Tetragonal Ti3V2C3N2 from first principles

Ti3V2C3N2 was built from Hf3Nb2C3N2 (I4/mmm; itself made from HfC by substitution) by replacing Nb by V, then replacing Hf by Ti.

How was it computed?
We optimised the atoms and lattice with plane-wave r2SCAN, keeping the symmetry. For comparison we relaxed it with the hybrid HSE06 and PBEsol.

Computing times, on virtual CPUs of a shared AMD EPYC server
Method | k-points | One run
r2SCAN | 10×10×10 | 49 s on 1 CPU
PBEsol | 10×10×10 | 45 s on 1 CPU
r2SCAN+SOC | 10×10×10 | 1.7 min on 2 CPUs
HSE06 | 10×10×10 | 51 s on 12 CPUs
PBEsol+DMFT (w2dynamics) | 12×12×12 | not given
One run is the wall time to compute the 10-atom cell from scratch, at fixed geometry with those k-points, plus any analysis of its bands, orbitals and charges, which differs between methods. DMFT's k-points and times are for primitive cells, which can have fewer atoms, and one run covers its bands and all the iterations of its loop.

The formation energy's elemental references include diamond-cubic C. HSE06 tends to make a metal's bands too wide and its moments too large, so a GGA is often nearer to measurement. The density of states is a broadened average over interpolated bands, and can be 20% or more from the value at the Fermi level itself.

Where are the atoms?
Tetragonal, I4/mmm (No. 139), with a = 2.978 Å, c = 21.188 Å
C 4e (0, 0, 0.2980), 2b (0, 0, 1/2)
N 4e (0, 0, 0.1013)
V 4e (0, 0, 0.2028)
Ti 4e (0, 0, 0.3973), 2a (0, 0, 0)

What is known of its stability?
At 0 K, PBEsol finds no imaginary vibration at the zone centre.

What does the calculation predict?
Property | Method and value
Formation energy (eV/atom) | r2SCAN gives −1.224, HSE06 gives −1.168, PBEsol gives −1.164
Volume per atom (Å³) | r2SCAN gives 9.39, HSE06 gives 9.21, PBEsol gives 9.19
Bulk modulus (GPa) | PBEsol gives 301
Density of states at E_F (states/eV per atom) | r2SCAN gives 0.43, HSE06 gives 0.33, PBEsol gives 0.43
Shear modulus (GPa) | PBEsol gives 217
Debye temperature from elasticity (K) | PBEsol gives 979

It has no band gap in r2SCAN, and the states at the Fermi level are mainly V d and Ti d. It has none in HSE06 either. Dynamical mean-field theory (PBEsol+DMFT in w2dynamics; U = 4.6 eV and J = 0.57 eV on Ti d; U = 5.8 eV and J = 0.64 eV on V d; a static U of 6 eV on N p) describes the paramagnet at 600 K. Such results depend on U and J, and some true Mott insulators stay metals. The paramagnet is a Fermi liquid. It has a mass enhancement of 1.2 and no large unscreened d moment.